K2HgSe (Fm-3m)

This crystal was modelled from Cs2HgSe (Fm-3m) by replacing Cs by K.

Structure relaxed by HSE06 in the program VASP. Also run on that structure: rSCAN (GPAW). Relaxed separately: r2SCAN (VASP) and the machine-learned potential SevenNet-0.

Computing times, on virtual CPUs of a shared Intel Xeon server
Method | k-points | One run
HSE06 (VASP) | 4×4×4 | not given
r2SCAN (VASP) | 6×6×6 | not given
rSCAN (GPAW) | 6×6×6 | 58 s on 2 CPUs
mTASK (VASP) | 6×6×6 | not given
r2SCANh (VASP) | 3×3×3 | not given
SevenNet-0 | n/a | under 1 s on 1 CPU
One run is the wall time to compute the 4-atom cell from scratch, at fixed geometry with those k-points, plus any analysis of its bands, orbitals and charges, which differs between methods. Semilocal runs correct the energies, forces and stresses of HSE06 (VASP) for a coarse k-mesh, and a single run's time leaves them out.

Spin-orbit coupling is left out of the properties listed below, though the crystal holds Hg.

The crystal is cubic (Fm-3m). Its primitive cell in extended XYZ format, in Å:
4
Lattice="0 4.0171 4.0171 4.0171 0 4.0171 4.0171 4.0171 0" pbc="T T T"
Se 4.017 4.017 4.017
K 2.009 2.009 2.009
K 6.026 6.026 6.026
Hg 0 0 0

At 0 K, PBEsol in the program Quantum ESPRESSO finds no imaginary vibration at the zone centre.

Property | Method and value
Band gap (eV) | HSE06 gives 2.43, r2SCAN gives 2.21, rSCAN gives 2.09
Formation energy (eV/atom) | HSE06 gives −0.833, r2SCAN gives −0.932, SevenNet-0 gives −0.759
Volume per atom (Å³) | HSE06 gives 32.41, r2SCAN gives 31.35, SevenNet-0 gives 32.68
Bulk modulus (GPa) | SevenNet-0 gives 19
Harmonic-mean electron mass (m_e) | r2SCAN gives 0.397
Harmonic-mean hole mass (m_e) | r2SCAN gives 0.61
Shear modulus (GPa) | SevenNet-0 gives 6
Debye temperature from elasticity (K) | SevenNet-0 gives 118
Highest TO phonon at Γ (cm⁻¹) | SevenNet-0 gives 111

In HSE06 the gap is direct; the valence edge is mainly Se p and Hg s. mTASK in the program VASP disagrees on the band gap, giving 3.92 eV. PBEsol in the program Quantum ESPRESSO disagrees on the Debye temperature from elasticity, giving 167 K.